Relaxed structures: TiMoC

The amount of N in TiMoC was varied, by putting it in place of one C atom (next to 2 Mo and 4 Ti) in cells of 30 and 12 atoms. In each cell the atoms and the lattice relaxed.

N substituting for C (next to 2 Mo and 4 Ti) in TiMoC (I-4m2), 10% N, relaxed in r2SCAN (VASP):
{"group": "I-4", "cell": {"a": 9.519, "c": 8.532}, "sites": [["C", "2c", 0, 0.5, 0.25], ["C", "8g", 0.0996, 0.8002, 0.75], ["C", "8g", 0.1009, 0.3006, 0.0002], ["Mo", "4e", 0, 0, 0.2642], ["Mo", "8g", 0.0999, 0.3, 0.2336], ["Mo", "8g", 0.1008, 0.2998, 0.7666], ["N", "2b", 0, 0, 0.5], ["Ti", "4f", 0, 0.5, 0.005], ["Ti", "8g", 0.0991, 0.8022, 0.5054], ["Ti", "8g", 0.0996, 0.8003, 0.9954]]}

N substituting for C (next to 2 Mo and 4 Ti) in TiMoC (I-4m2), 10% N, relaxed in PBEsol (VASP):
{"group": "I-4", "cell": {"a": 9.436, "c": 8.479}, "sites": [["C", "2c", 0, 0.5, 0.25], ["C", "8g", 0.0996, 0.8002, 0.7501], ["C", "8g", 0.1009, 0.3005, 0.0002], ["Mo", "4e", 0, 0, 0.2641], ["Mo", "8g", 0.1001, 0.3001, 0.2346], ["Mo", "8g", 0.1007, 0.2998, 0.7655], ["N", "2b", 0, 0, 0.5], ["Ti", "4f", 0, 0.5, 0.0048], ["Ti", "8g", 0.0991, 0.8022, 0.5052], ["Ti", "8g", 0.0996, 0.8003, 0.9955]]}

N substituting for C (next to 2 Mo and 4 Ti) in TiMoC (I-4m2), 25% N, relaxed in r2SCAN (VASP):
{"group": "C222", "cell": {"a": 6.003, "b": 8.519, "c": 5.998}, "sites": [["C", "2d", 0, 0, 0.5], ["C", "4k", 0.25, 0.25, 0.2498], ["Mo", "4g", 0, 0.2631, 0], ["Mo", "4h", 0, 0.233, 0.5], ["N", "2b", 0, 0.5, 0], ["Ti", "8l", 0.2484, 0.4958, 0.2468]]}

N substituting for C (next to 2 Mo and 4 Ti) in TiMoC (I-4m2), 25% N, relaxed in PBEsol (VASP):
{"group": "C222", "cell": {"a": 5.951, "b": 8.471, "c": 5.949}, "sites": [["C", "2d", 0, 0, 0.5], ["C", "4k", 0.25, 0.25, 0.2498], ["Mo", "4g", 0, 0.2633, 0], ["Mo", "4h", 0, 0.234, 0.5], ["N", "2b", 0, 0.5, 0], ["Ti", "8l", 0.2484, 0.4956, 0.247]]}
